Crystal record: Ru4NiRh3P4 (P-43m)

This crystal was derived from RuPdP (F-43m) by replacing 25% of the Pd by Ni in an ordered pattern, then replacing Pd by Rh.

We optimised the atoms and lattice with plane-wave r2SCAN in our DFT code, keeping the symmetry. For comparison we relaxed it with the hybrid HSE06 (our DFT code) and PBEsol (our DFT code).

Computing times, on virtual CPUs of a shared AMD EPYC server
Method | k-points | One run
r2SCAN (our DFT code) | 5×5×5 | 29 s on 1 CPU
PBEsol (our DFT code) | 5×5×5 | 20 s on 1 CPU
r2SCAN+rVV10 (VASP) | 5×5×5 | not given
HSE06 (our DFT code) | 5×5×5 | 59 s on 4 CPUs
HSEsol (our DFT code) | 5×5×5 | 52 s on 4 CPUs
PBEsol+DMFT (w2dynamics) | 8×8×8 | not given
One run is the wall time to compute the 12-atom cell from scratch, at fixed geometry with those k-points, plus any analysis of its bands, orbitals and charges, which differs between methods. DMFT's k-points and times are for primitive cells, which can have fewer atoms, and one run covers its bands and all the iterations of its loop.

The properties listed below are for a state with no moment on Ni. The formation energy's elemental references include orthorhombic P. HSE06 tends to make a metal's bands too wide and its moments too large, so a GGA is often nearer to measurement. The density of states is a broadened average over interpolated bands, and can be 20% or more from the value at the Fermi level itself.

The crystal is cubic (P-43m). Its primitive cell in extended XYZ format, in Å:
12
Lattice="5.4747 0 0 0 -5.4747 0 0 0 -5.4747" pbc="T T T"
P 4.1 -1.375 -1.375
P 4.1 -4.1 -4.1
P 1.375 -1.375 -4.1
P 1.375 -4.1 -1.375
Ru 0 0 0
Ru 0 -2.737 -2.737
Ru 2.737 0 -2.737
Ru 2.737 -2.737 0
Ni 2.737 -2.737 -2.737
Rh 2.737 0 0
Rh 0 -2.737 0
Rh 0 0 -2.737

Formation energy (eV/atom): r2SCAN gives −0.596, HSE06 gives −0.704, PBEsol gives −0.569
Volume per atom (Å³): r2SCAN gives 13.67, HSE06 gives 13.44, PBEsol gives 13.51
Bulk modulus (GPa): HSE06 gives 264, PBEsol gives 256
Density of states within 0.4 eV of E_F (states/eV per atom): r2SCAN gives 0.69, HSE06 gives 0.47, PBEsol gives 0.74
Shear modulus (GPa): HSE06 gives 65, PBEsol gives 78

It has no band gap in r2SCAN, and the states at the Fermi level are mainly Ru d and Rh d. It has none in HSE06 or HSEsol either. With 7×7×7 k-points in place of 5×5×5, r2SCAN gives a density of states within 0.4 eV of E_F of 0.77 states/eV per atom. Dynamical mean-field theory (PBEsol+DMFT in w2dynamics; U = 8.5 eV and J = 0.93 eV on Ni d; U = 4.5 eV and J = 0.67 eV on Rh d; U = 4.7 eV and J = 0.62 eV on Ru d; a static U of 2 eV on P p) describes the paramagnet at 600 K. Such results depend on U and J, and some true Mott insulators stay metals. The paramagnet is a Fermi liquid. It has a mass enhancement of 1.2 and no large unscreened d moment.

At 0 K, r2SCAN finds no imaginary vibration at the zone centre.